Crystal record: NiAl2S4 (Imma)

This crystal was built from NiAl2O4 (Imma) by replacing O by S.

How was it computed?
Structure relaxed by r2SCAN in the program VASP. Also run on that structure: the hybrid HSE06 (VASP). Relaxed separately: PBEsol (VASP).

Computing times, on virtual CPUs of a shared Intel Xeon server
Method | k-points | One run
r2SCAN (VASP) | 7×7×7 | not given
r2SCAN (GPAW) | 7×7×7 | 3.3 h on 8 CPUs
PBEsol (VASP) | 7×7×7 | not given
HSE06 (VASP) | 4×4×4 | not given
PBEsol+DMFT (w2dynamics) | 6×6×6 | not given
One run is the wall time to compute the 14-atom cell from scratch, at fixed geometry with those k-points, plus any analysis of its bands, orbitals and charges, which differs between methods. DMFT's k-points and times are for primitive cells, which can have fewer atoms, and one run covers its bands and all the iterations of its loop.

The formation energy's elemental references include the S8 molecule. Bulk NiAl2S4 was computed with parallel spins. At its relaxed geometry under PBEsol, one antiparallel start ends within 15 meV per magnetic atom, so the true order is left open. That test may not hold for r2SCAN, which finds much larger moments.

Where are the atoms?
The crystal is orthorhombic (Imma). Its primitive cell in POSCAR format:
NiAl2S4
1.0
-3.4959 3.5268 4.947
3.4959 -3.5268 4.947
3.4959 3.5268 -4.947
S Al Ni
8 4 2
Direct
0.2422 0.7595 0.4827
0.7578 0.2405 0.5173
0.7768 0.7595 0.0173
0.2232 0.2405 0.9827
0.7563 0.2434 0.987
0.2437 0.7566 0.013
0.7563 0.7693 0.513
0.2437 0.2307 0.487
0.5 0 0.5
0 0 0
0.383 0.633 0.75
0.617 0.367 0.25
0 0.5 0
0 0 0.5

What does the calculation predict?
Property | Method and value
Band gap (eV) | r2SCAN gives 0.63, HSE06 gives 1.98, PBEsol gives 0.00
Formation energy (eV/atom) | r2SCAN gives −1.049, PBEsol gives −0.849
Spin moment per atom (μB) | r2SCAN gives 0.29, HSE06 gives 0.29, PBEsol gives 0.18
Volume per atom (Å³) | r2SCAN gives 17.43, PBEsol gives 16.89

In r2SCAN the valence edge is mainly S p and Ni d; the conduction edge is mainly Ni d. Dynamical mean-field theory (PBEsol+DMFT in w2dynamics; U = 8.9 eV and J = 0.93 eV on Ni d; a static U of 3 eV on S p) describes the paramagnet at 600 K. Such results depend on U and J, and a gap is typically 0.6 eV off. The paramagnet is an insulator, whose states are 34% Ni d just below the gap and 1% just above. It has a gap of about 1.4 eV and unscreened d moments of up to 1.8 μB.